Relaxed structures: Ga3AlB2N6

In Ga3AlB2N6, every Ga atom was replaced by Y or In. Each began in the structure of Ga3AlB2N6, and the atoms and the lattice relaxed within its symmetry.

Ga3AlB2N6 (Cm), unstable to distortion according to a learned potential, relaxed in rev-vdW-DF2 (VASP):
{"group": "Cm", "cell": {"a": 12.284, "b": 2.868, "c": 7.521, "beta": 111.93}, "sites": [["Al", "2a", 0.4393, 0, 0.277], ["B", "2a", 0.0413, 0, 0.6251], ["B", "2a", 0.3057, 0, 0.6498], ["Ga", "2a", 0.2019, 0.5, 0.2897], ["Ga", "2a", 0.2377, 0.5, 0.9248], ["Ga", "2a", 0.4979, 0.5, 0.9462], ["N", "2a", 0.0356, 0.5, 0.1222], ["N", "2a", 0.0761, 0.5, 0.7394], ["N", "2a", 0.2417, 0, 0.4585], ["N", "2a", 0.2772, 0, 0.1069], ["N", "2a", 0.3377, 0.5, 0.7613], ["N", "2a", 0.4746, 0.5, 0.4323]]}

In3AlB2N6 (Cm), unstable to distortion according to a learned potential, relaxed in rev-vdW-DF2 (VASP):
{"group": "Cm", "cell": {"a": 13.073, "b": 2.98, "c": 8.045, "beta": 111.64}, "sites": [["Al", "2a", 0.4464, 0, 0.2828], ["B", "2a", 0.0342, 0, 0.6108], ["B", "2a", 0.3034, 0, 0.6507], ["In", "2a", 0.2106, 0.5, 0.289], ["In", "2a", 0.2361, 0.5, 0.9189], ["In", "2a", 0.4978, 0.5, 0.9381], ["N", "2a", 0.034, 0.5, 0.1362], ["N", "2a", 0.0649, 0.5, 0.7209], ["N", "2a", 0.2423, 0, 0.476], ["N", "2a", 0.2875, 0, 0.13], ["N", "2a", 0.3335, 0.5, 0.7514], ["N", "2a", 0.4761, 0.5, 0.4286]]}

In3AlB2N6 (Cm), held on the lattice of Ga3AlB2N6, relaxed in rev-vdW-DF2 (VASP):
{"group": "Cm", "cell": {"a": 12.284, "b": 2.868, "c": 7.523, "beta": 111.97}, "sites": [["Al", "2a", 0.4282, 0, 0.2951], ["B", "2a", 0.0829, 0, 0.5914], ["B", "2a", 0.3035, 0, 0.6417], ["In", "2a", 0.0297, 0, 0.9052], ["In", "2a", 0.1769, 0.5, 0.2961], ["In", "2a", 0.2798, 0.5, 0.9454], ["N", "2a", 0.1048, 0.5, 0.7332], ["N", "2a", 0.1852, 0, 0.513], ["N", "2a", 0.2619, 0, 0.1502], ["N", "2a", 0.3534, 0.5, 0.7165], ["N", "2a", 0.4654, 0.5, 0.4459], ["N", "2a", 0.4951, 0, 0.0995]]}
